Ba2Sr2AsSbBr2 (P2/m)

Ba2Sr2AsSbBr2 was derived from Pb4AsSbBr2 (P2/m) by replacing Pb by Sr, then replacing 50% of the Sr by Ba in an ordered pattern.

How was it computed?
r2SCAN: meta-GGA DFT (our DFT code), gave the structure
HSE06: hybrid DFT (VASP), relaxed for itself
PBEsol: plane-wave DFT (our DFT code), relaxed for itself

Computing times, on virtual CPUs of a shared Intel Xeon server
Method | k-points | One run
r2SCAN (our DFT code) | 4×6×4 | 2.7 min on 2 CPUs
PBEsol (our DFT code) | 4×6×4 | 2.9 min on 1 CPU
r2SCAN+D4 (our DFT code) | 4×6×4 | 3.1 min on 1 CPU
B1WC (VASP) | 2×3×2 | not given
HSE06 (VASP) | 2×3×2 | not given
One run is the wall time to compute the 8-atom cell from scratch, at fixed geometry with those k-points, plus any analysis of its bands, orbitals and charges, which differs between methods. Semilocal runs correct the energies, forces and stresses of B1WC (VASP) and HSE06 (VASP) for a coarse k-mesh, and a single run's time leaves them out.

Spin-orbit coupling is left out of the properties listed below, though the crystal holds Sb. The formation energy's elemental references include the Br2 molecule. The HSE06 k-mesh is coarse, which can put its gap about 0.05 eV off.

Where are the atoms?
The crystal is monoclinic (P2/m). Its primitive cell in fractional coordinates:
a, b, c = 8.305, 4.799, 8.165 Å; α, β, γ = 90°, 108.98°, 90°
As 0.5 0.5 0
Br 0 0.5 0.5
Br 0.5 0 0.5
Sb 0 0 0
Sr 0.2757 0 0.7964
Sr 0.7243 0 0.2036
Ba 0.2502 0.5 0.2358
Ba 0.7498 0.5 0.7642

What is known of its stability?
At 0 K, r2SCAN finds a vibration that is very soft or unstable. Its r2SCAN energy of mixing from Sr4AsSbBr2 and Ba4AsSbBr2 in the P2/m structure is +20 meV/atom.

What does the calculation predict?
Property | Method and value
Band gap (eV) | r2SCAN gives 1.22, HSE06 gives 1.59, PBEsol gives 0.78
Formation energy (eV/atom) | r2SCAN gives −1.833, HSE06 gives −1.720, PBEsol gives −1.582
Volume per atom (Å³) | r2SCAN gives 38.46, HSE06 gives 38.62, PBEsol gives 36.67
Bulk modulus (GPa) | PBEsol gives 26
Harmonic-mean electron mass (m_e) | r2SCAN gives 0.435, PBEsol gives 0.390
Shear modulus (GPa) | PBEsol gives 15

In r2SCAN the gap is direct; the valence edge is mainly Sb p; the conduction edge is mainly Ba d and Sr d.